Computed properties of PtCuAl3 (P3m1)

PtCuAl3 was built from NiCuAl3 (P3m1; itself made from Cu2Al3 by substitution) by replacing Ni by Pt.

The geometry is from PBEsol (VASP, 500 eV cutoff) under symmetry constraints. Values from the machine-learned potential PET-OMat-S follow a separate relaxation.

Computing times, on virtual CPUs of a shared server
Method | k-points | One run
PBEsol (VASP) | 11×11×8 | 70 s on 1 CPU
LAK (VASP) | 11×11×8 | 5.9 min on 2 CPUs
PET-OMat-S | n/a | under 1 s on 1 CPU
One run is the wall time to compute the 5-atom cell from scratch, at fixed geometry with those k-points, plus any analysis of its bands, orbitals and charges, which differs between methods.

The density of states is a broadened average over interpolated bands, and can be 20% or more from the value at the Fermi level itself.

The crystal is trigonal (P3m1). Its primitive cell in POSCAR format:
PtCuAl3
1.0
4.1977 0 0
-2.0988 3.6353 0
0 0 5.0292
Al Pt Cu
3 1 1
Direct
0 0 0.014
0.3333 0.6667 0.3547
0.6667 0.3333 0.6425
0.6667 0.3333 0.1474
0.3333 0.6667 0.8413

Formation energy (eV/atom): PBEsol gives −0.607, PET-OMat-S gives −0.606
Volume per atom (Å³): PBEsol gives 15.35, PET-OMat-S gives 15.74
Bulk modulus (GPa): PET-OMat-S gives 122
Density of states at E_F (states/eV per atom): PBEsol gives 0.20

It has no band gap in PBEsol. The force field EAM disagrees on the bulk modulus, giving 87 GPa.

At 0 K, PET-OMat-S finds no imaginary vibration in a supercell of 40 atoms.